Crystal record: Zr2Nb2AlGa (I4mm)

Zr2Nb2AlGa was modelled from ZrNbGa (P4/nmm) by making a 2 + 2 superlattice of Ga and Al (001) planes (on the ordered crystal's own axes), then rearranging the Al and Ga atoms into a pattern of space group I4mm.

Method
r2SCAN: meta-GGA DFT (VASP), gave the structure
PBEsol: plane-wave DFT (VASP), relaxed for itself
MACE-MPA-0: machine-learned potential, relaxed for itself

Computing times, on virtual CPUs of a shared Intel Xeon server
Method | k-points | One run
r2SCAN (VASP) | 6×6×6 | 4.9 min on 16 CPUs
PBEsol (VASP) | 6×6×6 | 3 min on 12 CPUs
v2-sregTM (VASP) | 6×6×6 | 4.8 min on 16 CPUs
MACE-MPA-0 | n/a | under 1 s on 1 CPU
One run is the wall time to compute the 24-atom cell from scratch, at fixed geometry with those k-points, plus any analysis of its bands, orbitals and charges, which differs between methods.

A machine-learned potential finds that this structure, once disturbed, distorts and gains at least 6 meV per atom. The density of states is a broadened average over interpolated bands, and can be 20% or more from the value at the Fermi level itself. The k-mesh alone can make changes of about 3% in the density of states, so its trend here is hardly resolved.

Structure
data_Zr2Nb2AlGa
_symmetry_space_group_name_H-M 'I4mm'
_symmetry_Int_Tables_number 107
_cell_length_a 5.485
_cell_length_b 5.485
_cell_length_c 30.604
_cell_angle_alpha 90
_cell_angle_beta 90
_cell_angle_gamma 90
loop_
_atom_site_label
_atom_site_fract_x
_atom_site_fract_y
_atom_site_fract_z
Al1 0 0.5 0.4335
Ga1 0 0.5 0.1829
Al2 0 0 0.3153
Ga2 0 0 0.8154
Ga3 0 0 0.5666
Al3 0 0 0.0666
Zr1 0 0.5 0.3383
Zr2 0 0.5 0.0896
Zr3 0 0 0.4101
Zr4 0 0 0.9097
Zr5 0 0 0.6604
Zr6 0 0 0.1606
Nb1 0.25 0.25 0.2492
Nb2 0.2503 0.2503 0.5

Stability
At 0 K, MACE-MPA-0 finds it unstable against strain.

Properties
Formation energy (eV/atom): r2SCAN gives −0.421, PBEsol gives −0.371, MACE-MPA-0 gives −0.368
Volume per atom (Å³): r2SCAN gives 19.18, PBEsol gives 18.69, MACE-MPA-0 gives 19.49
Density of states within 0.4 eV of E_F (states/eV per atom): r2SCAN gives 0.82, PBEsol gives 0.85

It has no band gap in r2SCAN, and the states at the Fermi level are mainly Nb d and Zr d.